Relaxed structures: Sr2ZrRuO6

A uniaxial stress strained Sr2ZrRuO6 along [100]. Positive strain is tensile. The atoms and the rest of the lattice relaxed, so that the only stress is the imposed one.

Sr2ZrRuO6 (I4/m), +1.2% uniaxial strain along [100], spin-polarized, relaxed in PBEsol (Quantum ESPRESSO):
{"group": "C2/m", "cell": {"a": 7.988, "b": 8.057, "c": 5.601, "beta": 134.51}, "sites": [["O", "4g", 0, 0.2555, 0], ["O", "4i", 0.2041, 0.5, 0.4892], ["O", "4i", 0.2161, 0, 0.9193], ["Ru", "2b", 0, 0.5, 0], ["Sr", "4h", 0, 0.2512, 0.5], ["Zr", "2a", 0, 0, 0]]}

Sr2ZrRuO6 (I4/m), +2.4% uniaxial strain along [100], spin-polarized, relaxed in PBEsol (Quantum ESPRESSO):
{"group": "C2/m", "cell": {"a": 8.017, "b": 8.043, "c": 5.573, "beta": 134.02}, "sites": [["O", "4g", 0, 0.2554, 0], ["O", "4i", 0.206, 0.5, 0.4901], ["O", "4i", 0.2183, 0, 0.9225], ["Ru", "2b", 0, 0.5, 0], ["Sr", "4h", 0, 0.2525, 0.5], ["Zr", "2a", 0, 0, 0]]}

Sr2ZrRuO6 (I4/m), +3.6% uniaxial strain along [100], spin-polarized, relaxed in PBEsol (Quantum ESPRESSO):
{"group": "C2/m", "cell": {"a": 8.047, "b": 8.03, "c": 5.546, "beta": 133.55}, "sites": [["O", "4g", 0, 0.2554, 0], ["O", "4i", 0.2077, 0.5, 0.4909], ["O", "4i", 0.2203, 0, 0.9257], ["Ru", "2b", 0, 0.5, 0], ["Sr", "4h", 0, 0.2538, 0.5], ["Zr", "2a", 0, 0, 0]]}

Sr2ZrRuO6 (I4/m), +3.6% uniaxial strain along [100], other dimensions held, spin-polarized, relaxed in PBEsol (Quantum ESPRESSO):
{"group": "C2/m", "cell": {"a": 8.106, "b": 8.073, "c": 5.629, "beta": 133.99}, "sites": [["O", "4g", 0, 0.2554, 0], ["O", "4i", 0.2097, 0.5, 0.9295], ["O", "4i", 0.2223, 0, 0.5138], ["Ru", "2b", 0, 0.5, 0], ["Sr", "4h", 0, 0.2531, 0.5], ["Zr", "2a", 0, 0, 0]]}
